Relaxed structures: YTaO4

A uniaxial stress strained YTaO4 along [001]. Positive strain is tensile. The atoms and the rest of the lattice relaxed, so that the only stress is the imposed one.

YTaO4 (P2/c), -2% uniaxial strain along [001], relaxed in PBEsol (VASP):
{"group": "P2/c", "cell": {"a": 5.129, "b": 5.462, "c": 5.181, "beta": 96.25}, "sites": [["O", "4g", 0.2501, 0.0815, 0.5976], ["O", "4g", 0.2683, 0.4383, 0.9961], ["Ta", "2f", 0.5, 0.3038, 0.75], ["Y", "2e", 0, 0.2345, 0.25]]}

YTaO4 (P2/c), -1% uniaxial strain along [001], relaxed in PBEsol (VASP):
{"group": "P2/c", "cell": {"a": 5.116, "b": 5.442, "c": 5.234, "beta": 96.49}, "sites": [["O", "4g", 0.2499, 0.081, 0.5983], ["O", "4g", 0.2675, 0.4386, 0.994], ["Ta", "2f", 0.5, 0.3046, 0.75], ["Y", "2e", 0, 0.2344, 0.25]]}

YTaO4 (P2/c), +1% uniaxial strain along [001], relaxed in PBEsol (VASP):
{"group": "P2/c", "cell": {"a": 5.094, "b": 5.403, "c": 5.34, "beta": 96.98}, "sites": [["O", "4g", 0.2496, 0.08, 0.6], ["O", "4g", 0.2662, 0.4395, 0.9898], ["Ta", "2f", 0.5, 0.3064, 0.75], ["Y", "2e", 0, 0.2339, 0.25]]}

YTaO4 (P2/c), +2% uniaxial strain along [001], relaxed in PBEsol (VASP):
{"group": "P2/c", "cell": {"a": 5.085, "b": 5.384, "c": 5.392, "beta": 97.23}, "sites": [["O", "4g", 0.2494, 0.0795, 0.601], ["O", "4g", 0.2656, 0.4399, 0.9878], ["Ta", "2f", 0.5, 0.3074, 0.75], ["Y", "2e", 0, 0.2336, 0.25]]}

YTaO4 (P2/c), +2% uniaxial strain along [001], other dimensions held, relaxed in PBEsol (VASP):
{"group": "P2/c", "cell": {"a": 5.106, "b": 5.422, "c": 5.392, "beta": 96.87}, "sites": [["O", "4g", 0.2491, 0.0825, 0.6016], ["O", "4g", 0.2669, 0.4385, 0.9904], ["Ta", "2f", 0.5, 0.3078, 0.75], ["Y", "2e", 0, 0.2329, 0.25]]}
